Relaxed structures: AlBNP

In AlBNP, every P atom was replaced by As or Sb. Each began in the structure of AlBNP, and the atoms and the lattice relaxed within its symmetry.

AlBNP (P3m1), unstable to distortion according to a learned potential, relaxed in rev-vdW-DF2 (Quantum ESPRESSO):
{"group": "P3m1", "cell": {"a": 2.585, "c": 9.109}, "sites": [["Al", "1c", "2/3", "1/3", 0.7511], ["B", "1b", "1/3", "2/3", 0.122], ["N", "1a", 0, 0, 0.1215], ["P", "1a", 0, 0, 0.5053]]}

AlBNP (P3m1), unstable to distortion according to a learned potential, relaxed in LDA (VASP):
{"group": "P3m1", "cell": {"a": 2.559, "c": 8.98}, "sites": [["Al", "1c", "2/3", "1/3", 0.7538], ["B", "1b", "1/3", "2/3", 0.1194], ["N", "1a", 0, 0, 0.1191], ["P", "1a", 0, 0, 0.5077]]}

AlBNAs (P3m1), unstable to distortion according to a learned potential, relaxed in rev-vdW-DF2 (Quantum ESPRESSO):
{"group": "P3m1", "cell": {"a": 2.647, "c": 9.252}, "sites": [["Al", "1c", "2/3", "1/3", 0.7614], ["As", "1a", 0, 0, 0.503], ["B", "1b", "1/3", "2/3", 0.1177], ["N", "1a", 0, 0, 0.1179]]}

AlBNAs (P3m1), unstable to distortion according to a learned potential, relaxed in LDA (VASP):
{"group": "P3m1", "cell": {"a": 2.618, "c": 9.068}, "sites": [["Al", "1c", "2/3", "1/3", 0.7651], ["As", "1a", 0, 0, 0.5058], ["B", "1b", "1/3", "2/3", 0.1143], ["N", "1a", 0, 0, 0.1148]]}

AlBNSb (P3m1), unstable to distortion according to a learned potential, relaxed in rev-vdW-DF2 (Quantum ESPRESSO):
{"group": "P3m1", "cell": {"a": 2.776, "c": 9.578}, "sites": [["Al", "1c", "2/3", "1/3", 0.7791], ["B", "1b", "1/3", "2/3", 0.1107], ["N", "1a", 0, 0, 0.1117], ["Sb", "1a", 0, 0, 0.4985]]}

AlBNSb (P3m1), unstable to distortion according to a learned potential, relaxed in LDA (VASP):
{"group": "P3m1", "cell": {"a": 2.752, "c": 9.273}, "sites": [["Al", "1c", "2/3", "1/3", 0.7853], ["B", "1b", "1/3", "2/3", 0.1065], ["N", "1a", 0, 0, 0.1083], ["Sb", "1a", 0, 0, 0.4999]]}

AlBNAs (P3m1), held on the lattice of AlBNP, relaxed in rev-vdW-DF2 (Quantum ESPRESSO):
{"group": "P3m1", "cell": {"a": 2.585, "c": 9.103}, "sites": [["Al", "1c", "2/3", "1/3", 0.7653], ["As", "1a", 0, 0, 0.4982], ["B", "1b", "1/3", "2/3", 0.1182], ["N", "1a", 0, 0, 0.1183]]}

AlBNAs (P3m1), held on the lattice of AlBNP, relaxed in LDA (VASP):
{"group": "P3m1", "cell": {"a": 2.559, "c": 8.98}, "sites": [["Al", "1c", "2/3", "1/3", 0.7669], ["As", "1a", 0, 0, 0.5005], ["B", "1b", "1/3", "2/3", 0.1161], ["N", "1a", 0, 0, 0.1164]]}
